Relaxed structures: Ba2SnBiO6

In Ba2SnBiO6, one Bi atom in 4 was replaced by Fe or Pb. All runs used one cell of 40 atoms, in which the atoms and the lattice relaxed.

Fe substituting for Bi in Ba2SnBiO6 (Fm-3m), 1 in 4, spin-polarized, relaxed in r2SCAN:
{"group": "Pm-3m", "cell": {"a": 8.401}, "sites": [["Ba", "8g", 0.2419, 0.2419, 0.2419], ["Bi", "3c", 0, 0.5, 0.5], ["Fe", "1a", 0, 0, 0], ["O", "6e", 0, 0, 0.2488], ["O", "6f", 0.254, 0.5, 0.5], ["O", "12h", 0, 0.244, 0.5], ["Sn", "1b", 0.5, 0.5, 0.5], ["Sn", "3d", 0, 0, 0.5]]}

Fe substituting for Bi in Ba2SnBiO6 (Fm-3m), 1 in 4, spin-polarized, relaxed in PBEsol:
{"group": "Pm-3m", "cell": {"a": 8.376}, "sites": [["Ba", "8g", 0.2414, 0.2414, 0.2414], ["Bi", "3c", 0, 0.5, 0.5], ["Fe", "1a", 0, 0, 0], ["O", "6e", 0, 0, 0.247], ["O", "6f", 0.2537, 0.5, 0.5], ["O", "12h", 0, 0.2442, 0.5], ["Sn", "1b", 0.5, 0.5, 0.5], ["Sn", "3d", 0, 0, 0.5]]}

Fe substituting for Bi in Ba2SnBiO6 (Fm-3m), 1 in 4, spin-polarized, relaxed in HSE06:
{"group": "Pm-3m", "cell": {"a": 8.378}, "sites": [["Ba", "8g", 0.2415, 0.2415, 0.2415], ["Bi", "3c", 0, 0.5, 0.5], ["Fe", "1a", 0, 0, 0], ["O", "6e", 0, 0, 0.2489], ["O", "6f", 0.2528, 0.5, 0.5], ["O", "12h", 0, 0.2447, 0.5], ["Sn", "1b", 0.5, 0.5, 0.5], ["Sn", "3d", 0, 0, 0.5]]}

Pb substituting for Bi in Ba2SnBiO6 (Fm-3m), 1 in 4, relaxed in r2SCAN:
{"group": "Pm-3m", "cell": {"a": 8.491}, "sites": [["Ba", "8g", 0.2482, 0.2482, 0.2482], ["Bi", "3c", 0, 0.5, 0.5], ["O", "6e", 0, 0, 0.256], ["O", "6f", 0.2569, 0.5, 0.5], ["O", "12h", 0, 0.2425, 0.5], ["Pb", "1a", 0, 0, 0], ["Sn", "1b", 0.5, 0.5, 0.5], ["Sn", "3d", 0, 0, 0.5]]}

Pb substituting for Bi in Ba2SnBiO6 (Fm-3m), 1 in 4, relaxed in PBEsol:
{"group": "Pm-3m", "cell": {"a": 8.467}, "sites": [["Ba", "8g", 0.2481, 0.2481, 0.2481], ["Bi", "3c", 0, 0.5, 0.5], ["O", "6e", 0, 0, 0.2559], ["O", "6f", 0.2564, 0.5, 0.5], ["O", "12h", 0, 0.2431, 0.5], ["Pb", "1a", 0, 0, 0], ["Sn", "1b", 0.5, 0.5, 0.5], ["Sn", "3d", 0, 0, 0.5]]}

Pb substituting for Bi in Ba2SnBiO6 (Fm-3m), 1 in 4, relaxed in HSE06:
{"group": "Pm-3m", "cell": {"a": 8.469}, "sites": [["Ba", "8g", 0.248, 0.248, 0.248], ["Bi", "3c", 0, 0.5, 0.5], ["O", "6e", 0, 0, 0.2551], ["O", "6f", 0.2561, 0.5, 0.5], ["O", "12h", 0, 0.243, 0.5], ["Pb", "1a", 0, 0, 0], ["Sn", "1b", 0.5, 0.5, 0.5], ["Sn", "3d", 0, 0, 0.5]]}
